Relaxed structures: NaCoO2

Films of NaCoO2 with (11-20) faces were cut to different thicknesses. Each has the bulk's composition, and bare surfaces. The in-plane lattice was held at the bulk's, and all atoms relaxed.

The (11-20) surface of NaCoO2 (R-3m), 4.3 Å film, relaxed in PBEsol:
12
Lattice="5.3865 0 0 -1.5504 4.7593 0 0 0 15.8899" pbc="T T F"
Na -0.775 2.38 6.173
O 1.365 1.181 6.576
O 2.471 3.578 6.576
Co 2.693 0 6.763
Na 0 0 7.945
O 3.447 1.265 7.945
Co 1.918 2.38 7.945
O 0.39 3.494 7.945
Co 2.693 0 9.127
O 1.365 1.181 9.314
O 2.471 3.578 9.314
Na -0.775 2.38 9.717

The (11-20) surface of NaCoO2 (R-3m), 5.8 Å film, relaxed in PBEsol:
16
Lattice="5.3865 0 0 -1.5504 4.7593 0 0 0 17.3348" pbc="T T F"
Na -0.775 2.38 6.177
O 1.341 1.199 6.56
O 2.496 3.56 6.56
Co 2.693 0 6.713
Na 0 0 7.886
O 3.36 1.188 7.93
Co 1.918 2.38 7.901
O 0.476 3.571 7.93
Co 2.693 0 9.434
O 1.251 1.192 9.405
Na -0.775 2.38 9.449
O 2.585 3.568 9.405
Co 1.918 2.38 10.622
O 3.271 1.18 10.775
O 0.565 3.579 10.775
Na 0 0 11.157

The (11-20) surface of NaCoO2 (R-3m), 7.2 Å film, relaxed in PBEsol:
20
Lattice="5.3865 0 0 -1.5504 4.7593 0 0 0 18.7798" pbc="T T F"
Na -0.775 2.38 6.165
O 1.34 1.208 6.557
O 2.496 3.551 6.557
Co 2.693 0 6.685
Na 0 0 7.879
Co 1.918 2.38 7.913
O 3.344 1.155 7.961
O 0.492 3.605 7.961
Co 2.693 0 9.39
O 1.265 1.264 9.39
Na -0.775 2.38 9.39
O 2.572 3.495 9.39
O 3.344 1.155 10.819
O 0.492 3.605 10.819
Na 0 0 10.901
Co 1.918 2.38 10.867
Co 2.693 0 12.094
O 1.34 1.208 12.223
O 2.496 3.551 12.223
Na -0.775 2.38 12.615

The (11-20) surface of NaCoO2 (R-3m), 8.7 Å film, relaxed in PBEsol:
24
Lattice="5.3865 0 0 -1.5504 4.7593 0 0 0 20.2247" pbc="T T F"
Na -0.775 2.38 6.164
O 1.341 1.21 6.558
O 2.496 3.549 6.558
Co 2.693 0 6.69
Na 0 0 7.869
Co 1.918 2.38 7.911
O 3.348 1.154 7.956
O 0.488 3.605 7.956
Co 2.693 0 9.405
O 1.267 1.274 9.402
Na -0.775 2.38 9.38
O 2.569 3.486 9.402
Na 0 0 10.844
O 3.344 1.106 10.823
Co 1.918 2.38 10.819
O 0.492 3.653 10.823
Co 2.693 0 12.314
O 1.263 1.226 12.268
O 2.573 3.534 12.268
Na -0.775 2.38 12.356
Co 1.918 2.38 13.534
O 3.271 1.169 13.667
O 0.565 3.59 13.667
Na 0 0 14.061
